Tetragonal KCa4Sb3 from first principles

This crystal was derived from KMg4Sb3 (P4/mmm) by replacing Mg by Ca.

We optimised the atoms and lattice with plane-wave r2SCAN in our DFT code, keeping the symmetry. For comparison we relaxed it with the hybrid HSE06 (our DFT code), PBEsol (our DFT code) and the machine-learned potential MACE-MPA-0.

Computing times, on virtual CPUs of a shared AMD EPYC server
Method | k-points | One run
r2SCAN (our DFT code) | 5×5×2 | 39 s on 1 CPU
r2SCAN (VASP) | 5×5×2 | not given
PBEsol (our DFT code) | 5×5×2 | 20 s on 1 CPU
MS0 (VASP) | 5×5×2 | not given
HSE06 (our DFT code) | 5×5×2 | 55 s on 2 CPUs
MACE-MPA-0 | n/a | under 1 s on 1 CPU
One run is the wall time to compute the 8-atom cell from scratch, at fixed geometry with those k-points, plus any analysis of its bands, orbitals and charges, which differs between methods.

A machine-learned potential finds that this structure, once disturbed, distorts and gains at least 25 meV per atom. Spin-orbit coupling is left out of the properties listed below, though the crystal holds Sb.

The crystal is tetragonal (P4/mmm). Its primitive cell in fractional coordinates:
a, b, c = 5.299, 5.299, 11.506 Å; α, β, γ = 90°, 90°, 90°
Ca 0 0.5 0.3316
Ca 0 0.5 0.6684
Ca 0.5 0 0.3316
Ca 0.5 0 0.6684
K 0 0 0
Sb 0 0 0.5
Sb 0.5 0.5 0.1979
Sb 0.5 0.5 0.8021

At 0 K, PBEsol finds it unstable, with imaginary vibration at the zone centre (down to 27i cm⁻¹).

Property | r2SCAN | HSE06 | PBEsol | MACE-MPA-0
Band gap (eV) | 0.57 | 0.82 | 0.03 | n/a
Formation energy (eV/atom) | −0.971 | −0.897 | −0.776 | −0.782
Volume per atom (Å³) | 40.38 | 40.69 | 38.29 | 38.47
Harmonic-mean electron mass (m_e) | 0.664 | 0.457 | n/a | n/a
Harmonic-mean hole mass (m_e) | 0.34 | 0.36 | n/a | n/a
Highest TO phonon at Γ (cm⁻¹) | n/a | 212 | 210 | 192

In r2SCAN the gap is indirect; the valence edge is mainly Sb p.